Orthorhombic WMo2VO8 from first principles

This crystal was modelled from WMo2VS8 (Pmm2; itself made from MoS2 by substitution) by replacing S by O.

We optimised the atoms and lattice with plane-wave rev-vdW-DF2 in VASP, keeping the symmetry.

Computing times, on virtual CPUs of a shared server
Method | k-points | One run
rev-vdW-DF2 (VASP) | 13×4×8 | 2.3 min on 12 CPUs
One run is the wall time to compute the 12-atom cell from scratch, at fixed geometry with those k-points, plus any analysis of its bands, orbitals and charges, which differs between methods.

The density of states is a broadened average over interpolated bands, and can be 20% or more from the value at the Fermi level itself. The orbitals' densities at the program's own Fermi level add up to more than the rev-vdW-DF2 density of states. Two such values in three are over 10% too low, and some by half.

The crystal is orthorhombic (Pmm2). Its primitive cell in extended XYZ format, in Å:
12
Lattice="-2.81 0 0 0 9.8868 0 0 0 -4.8593" pbc="T T T"
O 0 1.222 -3.25
O -1.405 3.757 -4.063
O 0 8.665 -3.25
O -1.405 6.13 -4.063
O -1.405 1.222 -0.821
O 0 3.785 -1.581
O -1.405 8.665 -0.821
O 0 6.102 -1.581
V -1.405 4.943 -0.824
Mo -1.405 0 -4.06
Mo 0 0 -1.63
W 0 4.943 -3.211

Property | rev-vdW-DF2
Formation energy (eV/atom) | −2.137
Volume per atom (Å³) | 11.25
Density of states within 0.4 eV of E_F (states/eV per atom) | 0.17

It has no band gap in rev-vdW-DF2, and the states at the Fermi level are mainly V d and O p.